Relaxed structures: TiAl4

Films of TiAl4 with (100) faces were cut to different thicknesses. Each has the bulk's composition, and bare surfaces. Indices refer to the conventional cell of the ordered crystal (C2/m). On the cubic axes of the simpler crystal in which Al and Ti aren't told apart, (100) is of the type {210}. The in-plane lattice was held at the bulk's, and all atoms relaxed.

TiAl4 (C2/m), relaxed in PBE (GPAW):
{"group": "C2/m", "cell": {"a": 9.767, "b": 3.277, "c": 6.845, "beta": 132.08}, "sites": [["Al", "4i", 0.1053, 0, 0.4064], ["Al", "4i", 0.2023, 0.5, 0.8098], ["Ti", "2b", 0, 0.5, 0]]}

The (100) surface of TiAl4 (C2/m), 3.6 Å film, relaxed in PBE (GPAW):
5
Lattice="6.8416 0 0 0 3.2788 0 0 0 15.9218" pbc="T T F"
Al 6.102 0 6.71
Al 1.479 1.639 6.995
Ti 3.564 0 7.961
Al 5.649 1.639 8.927
Al 1.026 0 9.211

The (100) surface of TiAl4 (C2/m), 7.2 Å film, relaxed in PBE (GPAW):
10
Lattice="6.8416 0 0 0 3.2788 0 0 0 19.5296" pbc="T T F"
Al 6.031 0 6.568
Al 1.39 1.639 7.131
Ti 3.555 0 7.93
Al 5.627 1.639 8.72
Al 0.915 0 9.43
Al 2.935 1.639 10.099
Al 5.065 0 10.81
Ti 0.295 1.639 11.6
Al 2.461 0 12.398
Al 4.661 1.639 12.962

The (100) surface of TiAl4 (C2/m), 10.8 Å film, relaxed in PBE (GPAW):
15
Lattice="6.8416 0 0 0 3.2788 0 0 0 23.1374" pbc="T T F"
Al 6.023 0 6.549
Al 1.41 1.639 7.068
Ti 3.549 0 7.976
Al 5.64 1.639 8.71
Al 0.921 0 9.37
Al 2.888 1.639 10.108
Al 5.052 0 10.798
Ti 0.286 1.639 11.569
Al 2.362 0 12.339
Al 4.527 1.639 13.029
Al 6.493 0 13.767
Al 1.774 1.639 14.428
Ti 3.865 0 15.162
Al 6.004 1.639 16.07
Al 1.391 0 16.588
